Relaxed structures: In2PSb

The amount of S in In2PSb was varied, by putting it in place of one P atom in cells of 28 and 16 atoms. In each cell the atoms and the lattice relaxed.

S substituting for P in In2PSb (R3m), 14.3% S, relaxed in PBE (VASP):
{"group": "R3", "cell": {"a": 11.878, "c": 21.798}, "sites": [["In", "3a", 0, 0, 0.508], ["In", "3a", 0, 0, 0.995], ["In", "9b", 0.0466, 0.8096, 0.1739], ["In", "9b", 0.0475, 0.8089, 0.6591], ["In", "9b", 0.1351, 0.4186, 0.5069], ["In", "9b", 0.1422, 0.4302, 0.993], ["P", "9b", 0.0454, 0.8083, 0.5408], ["P", "9b", 0.1435, 0.4304, 0.8745], ["S", "3a", 0, 0, 0.8744], ["Sb", "3a", 0, 0, 0.3763], ["Sb", "9b", 0.0491, 0.8091, 0.0417], ["Sb", "9b", 0.1441, 0.4304, 0.3755]]}

S substituting for P in In2PSb (R3m), 25% S, relaxed in PBE (VASP):
{"group": "R3m", "cell": {"a": 9.013, "c": 21.805}, "sites": [["In", "3a", 0, 0, 0.5074], ["In", "3a", 0, 0, 0.9956], ["In", "9b", 0.0024, 0.5012, 0.9925], ["In", "9b", 0.1717, 0.3433, 0.8405], ["P", "9b", 0.1674, 0.3349, 0.2076], ["S", "3a", 0, 0, 0.8746], ["Sb", "3a", 0, 0, 0.3758], ["Sb", "9b", 0.003, 0.5015, 0.3749]]}
